Computed properties of SrCa4CdS6 (C2/m)

SrCa4CdS6 was modelled from SrCa5Se6 (C2/m) by replacing 20% of the Ca by Cd in an ordered pattern, then replacing Se by S.

We optimised the atoms and lattice with plane-wave HSE06 in our DFT code, keeping the symmetry. For comparison we relaxed it with r2SCAN (our DFT code), the hybrid HISS+SOC (our DFT code) and the machine-learned potential PET-OMAD-S.

Computing times, on virtual CPUs of a shared AMD EPYC server
Method | k-points | One run
HSE06 (our DFT code) | 4×4×4 | 86 s on 2 CPUs
r2SCAN (our DFT code) | 4×4×4 | 67 s on 1 CPU
SCAN (GPAW) | 4×4×4 | not given
TASK (GPAW) | 4×4×4 | not given
HISS+SOC (our DFT code) | 3×3×3 | 3.3 min on 4 CPUs
PET-OMAD-S | n/a | under 1 s on 1 CPU
One run is the wall time to compute the 12-atom cell from scratch, at fixed geometry with those k-points, plus any analysis of its bands, orbitals and charges, which differs between methods. Semilocal runs correct the energies, forces and stresses of HISS+SOC (our DFT code) for a coarse k-mesh, and a single run's time leaves them out.

The formation energy's elemental references include the S8 molecule. HISS is a doubly range-separated hybrid on PBE, with exact exchange only at middle range.

The crystal is monoclinic (C2/m). Its primitive cell in POSCAR format:
SrCa4CdS6
1.0
-1.1366 3.2991 -6.0983
-1.1366 3.2991 6.0983
6.9725 0.0055 0
Cd Ca S Sr
1 4 6 1
Direct
0.5 0.5 0.5
0.6665 0.3335 0
0.3335 0.6665 0
0.8328 0.1672 0.5
0.1672 0.8328 0.5
0.262 0.262 0.7384
0.738 0.738 0.2616
0.9134 0.5747 0.7457
0.0866 0.4253 0.2543
0.4253 0.0866 0.2543
0.5747 0.9134 0.7457
0 0 0

Sr has 6 S at 2.92 to 2.97 Å; Ca has 6 S at 2.81 to 2.88 Å; Cd has 6 S at 2.70 to 2.86 Å.

Property | HSE06 | r2SCAN | HISS+SOC | PET-OMAD-S
Band gap (eV) | 3.70 | 3.11 | 4.19 | n/a
Formation energy (eV/atom) | −2.031 | −2.170 | n/a | −1.919
Volume per atom (Å³) | 23.39 | 23.39 | 23.25 | 22.60
Bulk modulus (GPa) | n/a | n/a | n/a | 60
Harmonic-mean hole mass (m_e) | n/a | 0.62 | 0.64 | n/a
Shear modulus (GPa) | n/a | n/a | n/a | 35

At 0 K, HSE06 finds no imaginary vibration at the zone centre.